Tetragonal La2Pt4InPb3 from first principles

La2Pt4InPb3 was derived from La2Pt4InSn3 (P-4m2) by replacing Sn by Pb.

Structure relaxed by r2SCAN in the program VASP. Relaxed separately: PBEsol (VASP), the machine-learned potential PET-MAD-S 1.6 and MS2 (VASP).

Computing times, on virtual CPUs of a shared Intel Xeon server
Method | k-points | One run
r2SCAN (VASP) | 7×7×3 | 4.5 min on 2 CPUs
PBEsol (VASP) | 7×7×3 | 3.9 min on 1 CPU
MS2 (VASP) | 7×7×3 | 6.6 min on 2 CPUs
TASK (VASP) | 7×7×3 | 20 min on 2 CPUs
PET-MAD-S 1.6 | n/a | under 1 s on 1 CPU
One run is the wall time to compute the 10-atom cell from scratch, at fixed geometry with those k-points, plus any analysis of its bands, orbitals and charges, which differs between methods.

A machine-learned potential finds that this structure, once disturbed, distorts and gains at least 54 meV per atom. Optical values are for the mean permittivity over polarisations, from direct transitions, broadened by 0.1 eV or more, and lack excitons, local fields and phonons. They have a k-mesh of their own (10×10×4), which can leave them a few per cent off. Free electrons have Gaussian fillings of 0.2 eV here, and an assumed damping of 0.1 eV. In tests on known metals, the reflectance of orange or red light was typically 5 points off, but up to 30 in coloured ones such as copper and gold. In tests on known crystals, the index and extinction at 193 nm were typically 0.1 off, and at times 0.6. The density of states is a broadened average over interpolated bands, and can be 20% or more from the value at the Fermi level itself.

Property | r2SCAN | PBEsol | PET-MAD-S 1.6 | MS2
Formation energy (eV/atom) | −0.713 | −0.572 | −0.690 | −0.631
Volume per atom (Å³) | 24.11 | 23.48 | 23.96 | 23.34
Reflectance at 589 nm (%) | 56.0 | 50.5 | n/a | 54.3
Refractive index at 589 nm | 2.03 | 2.13 | n/a | 2.22
Extinction coefficient at 193 nm | 2.14 | 2.18 | n/a | 2.10
Density of states at E_F (states/eV per atom) | 0.53 | 0.57 | n/a | 0.54

It has no band gap in r2SCAN.

At 0 K, PET-MAD-S 1.6 finds it unstable, with imaginary vibration at the zone centre (down to 54i cm⁻¹).

data_La2Pt4InPb3
_symmetry_space_group_name_H-M 'P-4m2'
_symmetry_Int_Tables_number 115
_cell_length_a 4.732
_cell_length_b 4.732
_cell_length_c 10.768
_cell_angle_alpha 90
_cell_angle_beta 90
_cell_angle_gamma 90
loop_
_atom_site_label
_atom_site_fract_x
_atom_site_fract_y
_atom_site_fract_z
In1 0.5 0.5 0.5
Pb1 0 0 0.5
Pb2 0.5 0 0.1277
La1 0 0.5 0.2363
Pt1 0 0 0
Pt2 0.5 0.5 0
Pt3 0.5 0 0.3738